Relaxed structures: WTe2

In WTe2, every Te atom was replaced by S or Se. Each began in the structure of WTe2, and the atoms and the lattice relaxed within its symmetry.

WS2 (Pmn21), relaxed in PBE+D3(BJ) (VASP):
{"group": "Pmn2_1", "cell": {"a": 3.197, "b": 5.685, "c": 11.727}, "sites": [["S", "2a", 0, 0.2249, 0.3953], ["S", "2a", 0, 0.2797, 0.8604], ["S", "2a", 0, 0.6131, 0.1199], ["S", "2a", 0, 0.8892, 0.6546], ["W", "2a", 0, 0.606, 0.5014], ["W", "2a", 0, 0.9944, 0.0137]]}

WSe2 (Pmn21), relaxed in PBE+D3(BJ) (VASP):
{"group": "Pmn2_1", "cell": {"a": 3.288, "b": 5.91, "c": 12.621}, "sites": [["Se", "2a", 0, 0.2198, 0.3972], ["Se", "2a", 0, 0.2869, 0.8579], ["Se", "2a", 0, 0.626, 0.1179], ["Se", "2a", 0, 0.8777, 0.6571], ["W", "2a", 0, 0.0129, 0.0146], ["W", "2a", 0, 0.6063, 0.5005]]}
